Computed properties of Rb12IClBr10 (C2/m)

Rb12IClBr10 was derived from Tl6ClBr5 (C2/m; itself made from TlBr by substitution) by replacing Tl by Rb, then replacing 50% of the Cl by I in an ordered pattern.

Method
r2SCAN: meta-GGA DFT (VASP), gave the structure
PBEsol: plane-wave DFT (VASP), relaxed for itself
PET-MAD-S 1.6: machine-learned potential, relaxed for itself

Computing times, on virtual CPUs of a shared Intel Xeon server
Method | k-points | One run
r2SCAN (VASP) | 3×3×2 | not given
r2SCAN (GPAW) | 3×3×2 | 19 min on 8 CPUs
PBEsol (VASP) | 3×3×2 | not given
rSCAN (Quantum ESPRESSO) | 3×3×2 | not given
HSE06@PBE (GPAW) | 2×2×1 | 3 min on 8 CPUs
PET-MAD-S 1.6 | n/a | under 1 s on 1 CPU
One run is the wall time to compute the 24-atom cell from scratch, at fixed geometry with those k-points, plus any analysis of its bands, orbitals and charges, which differs between methods.

Spin-orbit coupling is left out of the properties listed below, though the crystal holds I. The formation energy's elemental references include the Br2 molecule and the I2 molecule.

Structure
data_Rb12IClBr10
_symmetry_space_group_name_H-M 'C2/m'
_symmetry_Int_Tables_number 12
_cell_length_a 18.543
_cell_length_b 8.285
_cell_length_c 11.693
_cell_angle_alpha 90
_cell_angle_beta 108.37
_cell_angle_gamma 90
loop_
_atom_site_label
_atom_site_fract_x
_atom_site_fract_y
_atom_site_fract_z
I1 0 0.5 0
Cl1 0 0 0.5
Br1 0 0.5 0.5
Br2 0 0 0
Br3 0.3333 0 0.1695
Br4 0.1663 0 0.335
Br5 0.3322 0 0.6635
Br6 0.1665 0 0.8315
Rb1 0.1695 0.245 0.0859
Rb2 0.1656 0.2477 0.5818
Rb3 0 0.2424 0.7419

Properties
Property | r2SCAN | PBEsol | PET-MAD-S 1.6
Band gap (eV) | 4.50 | 3.74 | n/a
Formation energy (eV/atom) | −2.047 | −1.818 | −2.061
Volume per atom (Å³) | 35.52 | 34.14 | 35.73
Bulk modulus (GPa) | n/a | n/a | 16

In r2SCAN the gap is nearly direct in this ordered cell; the valence edge is mainly I p and Br p; the conduction edge is mainly Rb s and Br s.

Stability
At 0 K, PET-MAD-S 1.6 finds no imaginary vibration in a supercell of 48 atoms.